Relaxed structures: Ti2Pd3

Films of Ti2Pd3 with (010) faces were cut to different thicknesses. Each has the bulk's composition, and bare surfaces. The in-plane lattice was held at the bulk's, and all atoms relaxed.

Ti2Pd3 (Cmcm), relaxed in PBEsol:
{"group": "Cmcm", "cell": {"a": 14.094, "b": 4.687, "c": 4.561}, "sites": [["Pd", "4c", 0, 0.3, 0.25], ["Pd", "8g", 0.1955, 0.2905, 0.25], ["Ti", "8g", 0.1077, 0.2242, 0.75]]}

The (010) surface of Ti2Pd3 (Cmcm), 4.7 Å film, relaxed in PBEsol:
20
Lattice="14.0943 0 0 0 4.5615 0 0 0 15.8112" pbc="T T F"
Ti 1.558 1.14 6.79
Pd 4.311 1.14 6.792
Pd 9.783 1.14 6.792
Ti 12.537 1.14 6.79
Pd 2.736 3.421 6.792
Ti 5.489 3.421 6.79
Ti 8.605 3.421 6.79
Pd 11.358 3.421 6.792
Pd 7.047 1.14 6.967
Pd 0 3.421 6.967
Pd 0 1.14 8.845
Pd 7.047 3.421 8.845
Pd 2.736 1.14 9.019
Ti 5.489 1.14 9.021
Ti 8.605 1.14 9.021
Pd 11.358 1.14 9.019
Ti 1.558 3.421 9.021
Pd 4.311 3.421 9.019
Pd 9.783 3.421 9.019
Ti 12.537 3.421 9.021

The (010) surface of Ti2Pd3 (Cmcm), 4.7 Å film, relaxed in r2SCAN:
20
Lattice="14.2792 0 0 0 4.5978 0 0 0 15.8112" pbc="T T F"
Ti 1.586 1.149 6.802
Pd 4.373 1.149 6.78
Pd 9.907 1.149 6.78
Ti 12.693 1.149 6.802
Pd 2.767 3.448 6.78
Ti 5.553 3.448 6.802
Ti 8.726 3.448 6.802
Pd 11.512 3.448 6.78
Pd 7.14 1.149 6.969
Pd 0 3.448 6.969
Pd 0 1.149 8.842
Pd 7.14 3.448 8.842
Pd 2.767 1.149 9.031
Ti 5.553 1.149 9.009
Ti 8.726 1.149 9.009
Pd 11.512 1.149 9.031
Ti 1.586 3.448 9.009
Pd 4.373 3.448 9.031
Pd 9.907 3.448 9.031
Ti 12.693 3.448 9.009

The (010) surface of Ti2Pd3 (Cmcm), 7.0 Å film, relaxed in PBEsol:
30
Lattice="14.0943 0 0 0 4.5615 0 0 0 18.1546" pbc="T T F"
Ti 1.537 1.14 6.784
Pd 4.287 1.14 6.821
Pd 9.808 1.14 6.821
Ti 12.557 1.14 6.784
Pd 2.761 3.421 6.817
Ti 5.511 3.421 6.785
Ti 8.583 3.421 6.785
Pd 11.334 3.421 6.817
Pd 7.047 1.14 6.999
Pd 0 3.421 6.995
Pd 0 1.14 9.075
Pd 2.72 1.14 9.078
Ti 5.48 1.14 9.079
Ti 8.614 1.14 9.079
Pd 11.375 1.14 9.078
Ti 1.567 3.421 9.076
Pd 4.327 3.421 9.076
Pd 7.047 3.421 9.08
Pd 9.767 3.421 9.076
Ti 12.527 3.421 9.076
Pd 7.047 1.14 11.16
Pd 0 3.421 11.156
Pd 4.287 1.14 11.338
Pd 9.808 1.14 11.338
Pd 2.761 3.421 11.334
Pd 11.334 3.421 11.334
Ti 1.536 1.14 11.37
Ti 12.558 1.14 11.37
Ti 5.51 3.421 11.371
Ti 8.584 3.421 11.371

The (010) surface of Ti2Pd3 (Cmcm), 7.0 Å film, relaxed in r2SCAN:
30
Lattice="14.2792 0 0 0 4.5978 0 0 0 18.1546" pbc="T T F"
Ti 1.561 1.149 6.789
Pd 4.351 1.149 6.81
Pd 9.928 1.149 6.81
Ti 12.718 1.149 6.789
Pd 2.788 3.448 6.805
Ti 5.579 3.448 6.788
Ti 8.7 3.448 6.788
Pd 11.491 3.448 6.805
Pd 7.14 1.149 7.002
Pd 0 3.448 6.999
Pd 0 1.149 9.077
Pd 2.756 1.149 9.08
Ti 5.548 1.149 9.079
Ti 8.732 1.149 9.079
Pd 11.523 1.149 9.08
Ti 1.592 3.448 9.076
Pd 4.384 3.448 9.075
Pd 7.14 3.448 9.078
Pd 9.896 3.448 9.075
Ti 12.687 3.448 9.076
Pd 7.14 1.149 11.155
Pd 0 3.448 11.152
Pd 4.351 1.149 11.349
Pd 9.928 1.149 11.349
Pd 2.789 3.448 11.345
Pd 11.49 3.448 11.345
Ti 1.561 1.149 11.367
Ti 12.719 1.149 11.367
Ti 5.579 3.448 11.366
Ti 8.701 3.448 11.366

The (010) surface of Ti2Pd3 (Cmcm), 9.4 Å film, relaxed in PBEsol:
40
Lattice="14.0943 0 0 0 4.5615 0 0 0 20.498" pbc="T T F"
Ti 1.548 1.14 6.722
Ti 12.546 1.14 6.722
Pd 4.308 1.14 6.755
Pd 9.786 1.14 6.755
Ti 5.493 3.421 6.844
Ti 8.601 3.421 6.844
Pd 2.772 3.421 6.891
Pd 11.322 3.421 6.891
Pd 7.047 1.14 6.956
Pd 0 3.421 6.98
Pd 0 1.14 8.85
Pd 2.718 1.14 8.995
Ti 5.498 1.14 9.034
Ti 8.596 1.14 9.034
Pd 11.376 1.14 8.995
Ti 1.51 3.421 9.135
Pd 7.047 3.421 9.136
Ti 12.584 3.421 9.135
Pd 4.299 3.421 9.181
Pd 9.796 3.421 9.181
Pd 4.299 1.14 11.317
Pd 9.796 1.14 11.317
Ti 1.51 1.14 11.363
Pd 7.047 1.14 11.362
Ti 12.584 1.14 11.363
Pd 2.718 3.421 11.503
Ti 5.498 3.421 11.464
Ti 8.596 3.421 11.464
Pd 11.376 3.421 11.503
Pd 0 3.421 11.648
Pd 0 1.14 13.518
Pd 7.047 3.421 13.542
Pd 2.772 1.14 13.607
Pd 11.322 1.14 13.607
Ti 5.493 1.14 13.654
Ti 8.601 1.14 13.654
Pd 4.308 3.421 13.743
Pd 9.786 3.421 13.743
Ti 1.548 3.421 13.776
Ti 12.546 3.421 13.776

The (010) surface of Ti2Pd3 (Cmcm), 9.4 Å film, relaxed in r2SCAN (doubtful):
40
Lattice="14.2792 0 0 0 4.5978 0 0 0 20.498" pbc="T T F"
Ti 1.578 1.149 6.775
Pd 4.36 1.149 6.813
Pd 9.919 1.149 6.813
Ti 12.701 1.149 6.775
Pd 2.781 3.448 6.821
Ti 5.561 3.448 6.782
Ti 8.718 3.448 6.782
Pd 11.498 3.448 6.821
Pd 7.14 1.149 6.971
Pd 0 3.448 6.97
Pd 0 1.149 8.912
Pd 7.14 3.448 8.928
Pd 2.759 1.149 9.079
Ti 5.591 1.149 9.085
Ti 8.688 1.149 9.085
Pd 11.52 1.149 9.079
Ti 1.546 3.448 9.09
Pd 4.379 3.448 9.089
Pd 9.901 3.448 9.089
Ti 12.734 3.448 9.09
Ti 1.546 1.149 11.408
Pd 4.379 1.149 11.409
Pd 9.901 1.149 11.409
Ti 12.734 1.149 11.408
Pd 2.759 3.448 11.419
Ti 5.591 3.448 11.413
Ti 8.688 3.448 11.413
Pd 11.52 3.448 11.419
Pd 7.14 1.149 11.57
Pd 0 3.448 11.586
Pd 0 1.149 13.528
Pd 7.14 3.448 13.527
Pd 2.781 1.149 13.677
Ti 5.561 1.149 13.716
Ti 8.718 1.149 13.716
Pd 11.498 1.149 13.677
Ti 1.578 3.448 13.723
Pd 4.36 3.448 13.685
Pd 9.919 3.448 13.685
Ti 12.701 3.448 13.723
